Magnetic moments of EuCo12C6 (R-3m)

The starting structure is that of CeCo12B6 (R-3m), with Ce replaced by Eu, and B replaced by C.

Method
VASP relaxed the atoms and the lattice in PBE+U, with PBE PAW potentials (C, Co, Eu), a 520 eV cutoff, Gaussian smearing of 0.1 eV, U = 6 eV on Eu f and 5×5×5 k-points along the computed cell's own vectors. The spins are collinear and spin–orbit coupling is left out, so no moment has an orbital part. An atom's moment is the part within a sphere round it, so the atoms' moments needn't add up to the cell's. In a test, such moments on V to Ni lay typically 0.2 to 0.4 μB from measured ordered moments. In a test, a search of spin orders like the one below ended with antiparallel spins for three in four known antiferromagnets, and with parallel ones for seven in eight ferromagnets.

Computing times, on virtual CPUs of a shared Intel Xeon server
Method | k-points | Work | Runs | Total CPU time
PBE+U (VASP) | 5×5×5 | 1 cell of 19 atoms, relaxed | 5 | 6.9 h
A total includes any relaxation, mostly from another method's geometry, and further runs for band edges, spin states, other properties or references, whose cells and meshes can differ.

The PBE+U formation energy is against the pure elements, each relaxed by the same method, and has no fitted corrections. In a test on known compounds, such values lay typically 0.05 eV per atom from measured enthalpies, and over 0.18 in one case of ten.

Structure
The crystal is trigonal (R-3m). Its 19-atom cell in POSCAR format:
EuCo12C6
1.0
4.6658 2.6938 2.4402
-4.6658 2.6938 2.4402
0 -5.3876 2.4402
C Co Eu
6 12 1
Direct
0.3544 0.772 0.772
0.772 0.3544 0.772
0.772 0.772 0.3544
0.6456 0.228 0.228
0.228 0.6456 0.228
0.228 0.228 0.6456
0.8678 0.5 0.1322
0.1322 0.8678 0.5
0.5 0.1322 0.8678
0.8678 0.1322 0.5
0.5 0.8678 0.1322
0.1322 0.5 0.8678
0.8086 0.5373 0.5373
0.5373 0.8086 0.5373
0.5373 0.5373 0.8086
0.1914 0.4627 0.4627
0.4627 0.1914 0.4627
0.4627 0.4627 0.1914
0 0 0

Spin moments in μB, in the same order of atoms:
PBE+U: 0.01 0.01 0.01 0.01 0.01 0.01 −0.14 −0.14 −0.14 −0.14 −0.14 −0.14 −0.64 −0.64 −0.64 −0.64 −0.64 −0.64 6.70

Results
Property | Method and value
Net spin moment of the 19-atom cell | PBE+U gives 2.52 μB
Formation energy | PBE+U gives 0.094 eV/atom
Volume | PBE+U gives 9.69 Å³ per atom

In PBE+U the state given has antiparallel spins that don't cancel, and no gap or one of under 0.1 eV. Its spins started with sizes of 2.5 μB on Co and 7 μB on Eu. The crystal was first relaxed from a start with the spin of Eu opposed to those of the 3d metals, and two other patterns of signs were then tried at that geometry. The first state is the one given. The nearest other had antiparallel spins that don't cancel, with a net moment of 5.95 μB for this cell, and lay 2 meV per atom of Co or Eu above it. So small a difference leaves the true order open. The relaxation kept the symmetry of the atoms and their starting spins. Any distortions of under 0.02 Å were then averaged out.

As the formation energy is positive, the crystal is unstable against its elements in this method.